Relaxed structures: Ca2CuO3

In Ca2CuO3, one O atom in 15 (next to 2 Cu) was replaced by P or Cl. All runs used one cell of 30 atoms, in which the atoms and the lattice relaxed.

Ca2CuO3 (Immm), relaxed in r2SCAN+D3(BJ):
{"group": "Immm", "cell": {"a": 3.224, "b": 3.771, "c": 12.054}, "sites": [["Ca", "4i", 0, 0, 0.3508], ["Cu", "2a", 0, 0, 0], ["O", "2d", 0, 0.5, 0], ["O", "4i", 0, 0, 0.1602]]}

Ca2CuO3 (Immm), relaxed in HSE12s:
{"group": "Immm", "cell": {"a": 3.237, "b": 3.785, "c": 12.071}, "sites": [["Ca", "4i", 0, 0, 0.3505], ["Cu", "2a", 0, 0, 0], ["O", "2d", 0, 0.5, 0], ["O", "4i", 0, 0, 0.1596]]}

P substituting for O (next to 2 Cu) in Ca2CuO3 (Immm), 1 in 15, relaxed in r2SCAN:
{"group": "C2/m", "cell": {"a": 10.531, "b": 12.044, "c": 8.199, "beta": 129.47}, "sites": [["Ca", "4g", 0, 0.3568, 0], ["Ca", "8j", 0.107, 0.1515, 0.7988], ["Ca", "8j", 0.2401, 0.3442, 0.6488], ["Cu", "2a", 0, 0, 0], ["Cu", "4i", 0.1295, 0.5, 0.8408], ["Cu", "4i", 0.1932, 0, 0.5813], ["O", "4g", 0, 0.1633, 0], ["O", "4i", 0.0774, 0, 0.2863], ["O", "4i", 0.1993, 0.5, 0.1291], ["O", "8j", 0.1385, 0.3424, 0.8525], ["O", "8j", 0.192, 0.1591, 0.5827], ["P", "2d", 0, 0.5, 0.5]]}

P substituting for O (next to 2 Cu) in Ca2CuO3 (Immm), 1 in 15, relaxed in PBEsol:
{"group": "C2/m", "cell": {"a": 10.479, "b": 11.968, "c": 8.164, "beta": 129.52}, "sites": [["Ca", "4g", 0, 0.3568, 0], ["Ca", "8j", 0.1074, 0.1512, 0.7989], ["Ca", "8j", 0.2406, 0.3443, 0.6484], ["Cu", "2a", 0, 0, 0], ["Cu", "4i", 0.1304, 0.5, 0.8405], ["Cu", "4i", 0.194, 0, 0.5822], ["O", "4g", 0, 0.1637, 0], ["O", "4i", 0.0772, 0, 0.286], ["O", "4i", 0.1985, 0.5, 0.127], ["O", "8j", 0.1378, 0.3419, 0.8499], ["O", "8j", 0.193, 0.1597, 0.584], ["P", "2d", 0, 0.5, 0.5]]}

P substituting for O (next to 2 Cu) in Ca2CuO3 (Immm), 1 in 15, relaxed in r2SCAN+D3(BJ):
{"group": "C2/m", "cell": {"a": 10.458, "b": 12.022, "c": 8.159, "beta": 129.74}, "sites": [["Ca", "4g", 0, 0.1437, 0], ["Ca", "8j", 0.0918, 0.3439, 0.3534], ["Ca", "8j", 0.1922, 0.1514, 0.7985], ["Cu", "2b", 0, 0.5, 0], ["Cu", "4i", 0.1117, 0, 0.418], ["Cu", "4i", 0.2115, 0.5, 0.8396], ["O", "4g", 0, 0.3368, 0], ["O", "4i", 0.0719, 0, 0.8722], ["O", "4i", 0.2086, 0.5, 0.2863], ["O", "8j", 0.1089, 0.1591, 0.4162], ["O", "8j", 0.2136, 0.342, 0.8496], ["P", "2d", 0, 0.5, 0.5]]}

P substituting for O (next to 2 Cu) in Ca2CuO3 (Immm), 1 in 15, relaxed in HSE06:
{"group": "C2/m", "cell": {"a": 10.531, "b": 11.972, "c": 8.232, "beta": 128.47}, "sites": [["Ca", "4g", 0, 0.3575, 0], ["Ca", "8j", 0.1092, 0.1519, 0.8031], ["Ca", "8j", 0.2429, 0.3442, 0.6538], ["Cu", "2a", 0, 0, 0], ["Cu", "4i", 0.132, 0.5, 0.8422], ["Cu", "4i", 0.1939, 0, 0.5811], ["O", "4g", 0, 0.1647, 0], ["O", "4i", 0.0796, 0, 0.2963], ["O", "4i", 0.1998, 0.5, 0.1376], ["O", "8j", 0.1421, 0.3431, 0.856], ["O", "8j", 0.1915, 0.1576, 0.5814], ["P", "2d", 0, 0.5, 0.5]]}

P substituting for O (next to 2 Cu) in Ca2CuO3 (Immm), 1 in 15, relaxed in HSE12s:
{"group": "C2/m", "cell": {"a": 10.454, "b": 11.891, "c": 8.219, "beta": 127.78}, "sites": [["Ca", "4g", 0, 0.3573, 0], ["Ca", "8j", 0.1115, 0.1517, 0.807], ["Ca", "8j", 0.2455, 0.3443, 0.6564], ["Cu", "2a", 0, 0, 0], ["Cu", "4i", 0.1324, 0.5, 0.8414], ["Cu", "4i", 0.1965, 0, 0.5857], ["O", "4g", 0, 0.1647, 0], ["O", "4i", 0.0814, 0, 0.3076], ["O", "4i", 0.1993, 0.5, 0.1391], ["O", "8j", 0.1436, 0.3434, 0.8567], ["O", "8j", 0.1959, 0.1565, 0.5873], ["P", "2d", 0, 0.5, 0.5]]}

Cl substituting for O (next to 2 Cu) in Ca2CuO3 (Immm), 1 in 15, relaxed in r2SCAN:
{"group": "C2/m", "cell": {"a": 10.427, "b": 12.164, "c": 8.045, "beta": 128.89}, "sites": [["Ca", "4g", 0, 0.1436, 0], ["Ca", "8j", 0.0915, 0.3423, 0.3555], ["Ca", "8j", 0.1948, 0.1508, 0.8001], ["Cl", "2d", 0, 0.5, 0.5], ["Cu", "2b", 0, 0.5, 0], ["Cu", "4i", 0.1116, 0, 0.4152], ["Cu", "4i", 0.2142, 0.5, 0.8457], ["O", "4g", 0, 0.3335, 0], ["O", "4i", 0.0777, 0, 0.8732], ["O", "4i", 0.1992, 0.5, 0.2899], ["O", "8j", 0.1089, 0.1603, 0.4119], ["O", "8j", 0.2076, 0.341, 0.836]]}

Cl substituting for O (next to 2 Cu) in Ca2CuO3 (Immm), 1 in 15, relaxed in PBEsol:
{"group": "C2/m", "cell": {"a": 10.373, "b": 12.055, "c": 8.037, "beta": 128.89}, "sites": [["Ca", "4g", 0, 0.1434, 0], ["Ca", "8j", 0.0913, 0.3426, 0.3544], ["Ca", "8j", 0.1945, 0.1507, 0.8006], ["Cl", "2d", 0, 0.5, 0.5], ["Cu", "2b", 0, 0.5, 0], ["Cu", "4i", 0.1115, 0, 0.4148], ["Cu", "4i", 0.2122, 0.5, 0.8453], ["O", "4g", 0, 0.3337, 0], ["O", "4i", 0.078, 0, 0.8744], ["O", "4i", 0.1998, 0.5, 0.2898], ["O", "8j", 0.1089, 0.1606, 0.411], ["O", "8j", 0.2071, 0.3407, 0.8369]]}

Cl substituting for O (next to 2 Cu) in Ca2CuO3 (Immm), 1 in 15, relaxed in r2SCAN+D3(BJ):
{"group": "C2/m", "cell": {"a": 10.373, "b": 12.162, "c": 7.874, "beta": 128.48}, "sites": [["Ca", "4g", 0, 0.1446, 0], ["Ca", "8j", 0.0934, 0.3419, 0.3621], ["Ca", "8j", 0.1955, 0.1506, 0.7995], ["Cl", "2d", 0, 0.5, 0.5], ["Cu", "2b", 0, 0.5, 0], ["Cu", "4i", 0.1109, 0, 0.414], ["Cu", "4i", 0.2152, 0.5, 0.8424], ["O", "4g", 0, 0.3341, 0], ["O", "4i", 0.08, 0, 0.8751], ["O", "4i", 0.1982, 0.5, 0.2911], ["O", "8j", 0.108, 0.1603, 0.4109], ["O", "8j", 0.2071, 0.3402, 0.8294]]}

Cl substituting for O (next to 2 Cu) in Ca2CuO3 (Immm), 1 in 15, relaxed in HSE06:
{"group": "C2/m", "cell": {"a": 10.395, "b": 12.057, "c": 8.24, "beta": 128.07}, "sites": [["Ca", "4g", 0, 0.3579, 0], ["Ca", "8j", 0.1113, 0.1512, 0.8086], ["Ca", "8j", 0.2452, 0.3425, 0.6584], ["Cl", "2d", 0, 0.5, 0.5], ["Cu", "2a", 0, 0, 0], ["Cu", "4i", 0.1419, 0.5, 0.8537], ["Cu", "4i", 0.1977, 0, 0.5838], ["O", "4g", 0, 0.1685, 0], ["O", "4i", 0.0905, 0, 0.2982], ["O", "4i", 0.2049, 0.5, 0.1389], ["O", "8j", 0.1398, 0.3409, 0.8491], ["O", "8j", 0.1994, 0.1582, 0.5885]]}
